Relaxed structures: B5N3PAs

Biaxial strain was applied to B5N3PAs in the (100) plane. Positive strain is tensile. Indices refer to the conventional cell of the ordered crystal (Imm2). On the tetragonal axes of the simpler crystal in which P and As aren't told apart, (100) is of the type {100}. The atoms and the rest of the lattice relaxed, so that the only stress is the imposed one.

B5N3PAs (Imm2), relaxed in mBEEF (VASP):
{"group": "Imm2", "cell": {"a": 2.856, "b": 2.867, "c": 20.208}, "sites": [["As", "2a", 0, 0, 0.0406], ["B", "2b", 0, 0.5, 0.2222], ["B", "2b", 0, 0.5, 0.391], ["B", "2b", 0, 0.5, 0.605], ["B", "2b", 0, 0.5, 0.8067], ["B", "2b", 0, 0.5, 0.9752], ["N", "2a", 0, 0, 0.2651], ["N", "2a", 0, 0, 0.4331], ["N", "2a", 0, 0, 0.849], ["P", "2a", 0, 0, 0.6621]]}

B5N3PAs (Imm2), +1.5% biaxial strain in the (100) plane, relaxed in r2SCAN (VASP):
{"group": "Imm2", "cell": {"a": 2.852, "b": 2.92, "c": 20.537}, "sites": [["As", "2a", 0, 0, 0.0405], ["B", "2b", 0, 0.5, 0.2221], ["B", "2b", 0, 0.5, 0.3908], ["B", "2b", 0, 0.5, 0.6053], ["B", "2b", 0, 0.5, 0.8065], ["B", "2b", 0, 0.5, 0.9754], ["N", "2a", 0, 0, 0.2651], ["N", "2a", 0, 0, 0.4332], ["N", "2a", 0, 0, 0.8491], ["P", "2a", 0, 0, 0.662]]}

B5N3PAs (Imm2), +1.5% biaxial strain in the (100) plane, relaxed in PBEsol (VASP):
{"group": "Imm2", "cell": {"a": 2.84, "b": 2.907, "c": 20.532}, "sites": [["As", "2b", 0, 0.5, 0.0402], ["B", "2a", 0, 0, 0.223], ["B", "2a", 0, 0, 0.3906], ["B", "2a", 0, 0, 0.6054], ["B", "2a", 0, 0, 0.8067], ["B", "2a", 0, 0, 0.9744], ["N", "2b", 0, 0.5, 0.2654], ["N", "2b", 0, 0.5, 0.4328], ["N", "2b", 0, 0.5, 0.849], ["P", "2b", 0, 0.5, 0.6624]]}

B5N3PAs (Imm2), +1.5% biaxial strain in the (100) plane, relaxed in mBEEF (VASP):
{"group": "Imm2", "cell": {"a": 2.842, "b": 2.91, "c": 20.511}, "sites": [["As", "2b", 0, 0.5, 0.0406], ["B", "2a", 0, 0, 0.2219], ["B", "2a", 0, 0, 0.3909], ["B", "2a", 0, 0, 0.6053], ["B", "2a", 0, 0, 0.8064], ["B", "2a", 0, 0, 0.9757], ["N", "2b", 0, 0.5, 0.2649], ["N", "2b", 0, 0.5, 0.4334], ["N", "2b", 0, 0.5, 0.8491], ["P", "2b", 0, 0.5, 0.6619]]}

B5N3PAs (Imm2), +3% biaxial strain in the (100) plane, relaxed in r2SCAN (VASP):
{"group": "Imm2", "cell": {"a": 2.84, "b": 2.963, "c": 20.841}, "sites": [["As", "2a", 0, 0, 0.0406], ["B", "2b", 0, 0.5, 0.2217], ["B", "2b", 0, 0.5, 0.3907], ["B", "2b", 0, 0.5, 0.6056], ["B", "2b", 0, 0.5, 0.8061], ["B", "2b", 0, 0.5, 0.9758], ["N", "2a", 0, 0, 0.265], ["N", "2a", 0, 0, 0.4336], ["N", "2a", 0, 0, 0.8492], ["P", "2a", 0, 0, 0.6618]]}

B5N3PAs (Imm2), +3% biaxial strain in the (100) plane, relaxed in PBEsol (VASP):
{"group": "Imm2", "cell": {"a": 2.816, "b": 2.95, "c": 20.836}, "sites": [["As", "2b", 0, 0.5, 0.0397], ["B", "2a", 0, 0, 0.2232], ["B", "2a", 0, 0, 0.3903], ["B", "2a", 0, 0, 0.6064], ["B", "2a", 0, 0, 0.8065], ["B", "2a", 0, 0, 0.9742], ["N", "2b", 0, 0.5, 0.2654], ["N", "2b", 0, 0.5, 0.4329], ["N", "2b", 0, 0.5, 0.849], ["P", "2b", 0, 0.5, 0.6625]]}

B5N3PAs (Imm2), +3% biaxial strain in the (100) plane, relaxed in mBEEF (VASP):
{"group": "Imm2", "cell": {"a": 2.831, "b": 2.953, "c": 20.814}, "sites": [["As", "2b", 0, 0.5, 0.0407], ["B", "2a", 0, 0, 0.2215], ["B", "2a", 0, 0, 0.3908], ["B", "2a", 0, 0, 0.6056], ["B", "2a", 0, 0, 0.806], ["B", "2a", 0, 0, 0.9761], ["N", "2b", 0, 0.5, 0.2648], ["N", "2b", 0, 0.5, 0.4338], ["N", "2b", 0, 0.5, 0.8492], ["P", "2b", 0, 0.5, 0.6616]]}

B5N3PAs (Imm2), +4.5% biaxial strain in the (100) plane, relaxed in r2SCAN (VASP):
{"group": "Imm2", "cell": {"a": 2.83, "b": 3.006, "c": 21.144}, "sites": [["As", "2a", 0, 0, 0.0406], ["B", "2b", 0, 0.5, 0.2213], ["B", "2b", 0, 0.5, 0.3905], ["B", "2b", 0, 0.5, 0.6058], ["B", "2b", 0, 0.5, 0.8057], ["B", "2b", 0, 0.5, 0.9761], ["N", "2a", 0, 0, 0.265], ["N", "2a", 0, 0, 0.434], ["N", "2a", 0, 0, 0.8494], ["P", "2a", 0, 0, 0.6615]]}

B5N3PAs (Imm2), +4.5% biaxial strain in the (100) plane, relaxed in PBEsol (VASP):
{"group": "Imm2", "cell": {"a": 2.77, "b": 2.993, "c": 21.139}, "sites": [["As", "2a", 0, 0, 0.0383], ["B", "2b", 0, 0.5, 0.224], ["B", "2b", 0, 0.5, 0.3897], ["B", "2b", 0, 0.5, 0.6087], ["B", "2b", 0, 0.5, 0.8064], ["B", "2b", 0, 0.5, 0.9731], ["N", "2a", 0, 0, 0.2658], ["N", "2a", 0, 0, 0.4325], ["N", "2a", 0, 0, 0.849], ["P", "2a", 0, 0, 0.6625]]}

B5N3PAs (Imm2), +4.5% biaxial strain in the (100) plane, relaxed in mBEEF (VASP):
{"group": "Imm2", "cell": {"a": 2.821, "b": 2.996, "c": 21.117}, "sites": [["As", "2a", 0, 0, 0.0407], ["B", "2b", 0, 0.5, 0.2211], ["B", "2b", 0, 0.5, 0.3906], ["B", "2b", 0, 0.5, 0.6058], ["B", "2b", 0, 0.5, 0.8057], ["B", "2b", 0, 0.5, 0.9764], ["N", "2a", 0, 0, 0.2647], ["N", "2a", 0, 0, 0.4342], ["N", "2a", 0, 0, 0.8493], ["P", "2a", 0, 0, 0.6614]]}

B5N3PAs (Imm2), +4.5% biaxial strain in the (100) plane, other dimensions held, relaxed in r2SCAN (VASP):
{"group": "Imm2", "cell": {"a": 2.865, "b": 3.006, "c": 21.144}, "sites": [["As", "2a", 0, 0, 0.0407], ["B", "2b", 0, 0.5, 0.2212], ["B", "2b", 0, 0.5, 0.3906], ["B", "2b", 0, 0.5, 0.6056], ["B", "2b", 0, 0.5, 0.8059], ["B", "2b", 0, 0.5, 0.9762], ["N", "2a", 0, 0, 0.2649], ["N", "2a", 0, 0, 0.4339], ["N", "2a", 0, 0, 0.8493], ["P", "2a", 0, 0, 0.6616]]}

B5N3PAs (Imm2), +4.5% biaxial strain in the (100) plane, other dimensions held, relaxed in PBEsol (VASP):
{"group": "Imm2", "cell": {"a": 2.854, "b": 2.993, "c": 21.139}, "sites": [["As", "2a", 0, 0, 0.0402], ["B", "2b", 0, 0.5, 0.2224], ["B", "2b", 0, 0.5, 0.3904], ["B", "2b", 0, 0.5, 0.6059], ["B", "2b", 0, 0.5, 0.8062], ["B", "2b", 0, 0.5, 0.975], ["N", "2a", 0, 0, 0.2652], ["N", "2a", 0, 0, 0.4334], ["N", "2a", 0, 0, 0.8492], ["P", "2a", 0, 0, 0.6621]]}

B5N3PAs (Imm2), +4.5% biaxial strain in the (100) plane, other dimensions held, relaxed in mBEEF (VASP):
{"group": "Imm2", "cell": {"a": 2.855, "b": 2.996, "c": 21.117}, "sites": [["As", "2b", 0, 0.5, 0.0408], ["B", "2a", 0, 0, 0.2209], ["B", "2a", 0, 0, 0.3908], ["B", "2a", 0, 0, 0.6056], ["B", "2a", 0, 0, 0.8058], ["B", "2a", 0, 0, 0.9765], ["N", "2b", 0, 0.5, 0.2647], ["N", "2b", 0, 0.5, 0.4342], ["N", "2b", 0, 0.5, 0.8493], ["P", "2b", 0, 0.5, 0.6614]]}
